Computed properties of Sn5Si3C2 (Cm)

Sn5Si3C2 was derived from Ge5Si3C2 (Cm; itself made from Ge by substitution) by replacing Ge by Sn.

Method
r2SCAN: meta-GGA DFT (VASP), gave the structure
PBE: plane-wave DFT (VASP), relaxed for itself
PET-OMat-S: machine-learned potential, relaxed for itself

Computing times, on virtual CPUs of a shared server
Method | k-points | One run
r2SCAN (VASP) | 8×6×8 | not given
r2SCAN (GPAW) | 8×6×8 | 37 min on 8 CPUs
PBE (VASP) | 8×6×8 | not given
PET-OMat-S | n/a | under 1 s on 1 CPU
One run is the wall time to compute the 10-atom cell from scratch, at fixed geometry with those k-points, plus any analysis of its bands, orbitals and charges, which differs between methods.

The cell's proportions changed by 41% as it relaxed. A machine-learned potential finds that this structure, once disturbed, distorts and gains at least 39 meV per atom. The density of states is a broadened average over interpolated bands, and can be 20% or more from the value at the Fermi level itself. The formation energy's elemental references include diamond-cubic C.

Structure
The crystal is monoclinic (Cm). Its primitive cell in JSON:
{"lattice_angstrom": [[0.0, 3.2588, 0.0], [-1.5223, 0.0, 5.2792], [11.9599, -1.6294, 0.4887]], "species": ["C", "C", "Si", "Si", "Si", "Sn", "Sn", "Sn", "Sn", "Sn"], "fractional": [[0.2788, 0.4359, 0.5576], [0.228, 0.2121, 0.456], [0.3596, 0.4532, 0.7191], [0.7118, 0.0231, 0.4236], [0.6221, 0.7324, 0.2442], [0.0033, 0.1379, 0.0067], [0.8809, 0.0848, 0.7618], [0.7787, 0.7041, 0.5574], [0.1331, 0.3203, 0.2663], [0.5036, 0.6462, 0.0073]]}

Stability
At 0 K, PET-OMat-S finds a vibration that is very soft or unstable. In r2SCAN it is unstable against its elements.

Properties
Method | Formation energy (eV/atom) | Volume per atom (Å³) | Density of states at E_F (states/eV per atom)
r2SCAN | 0.505 | 20.82 | 0.33
PBE | 0.440 | 21.21 | 0.36
PET-OMat-S | 0.434 | 21.64 | n/a

It has no band gap in r2SCAN.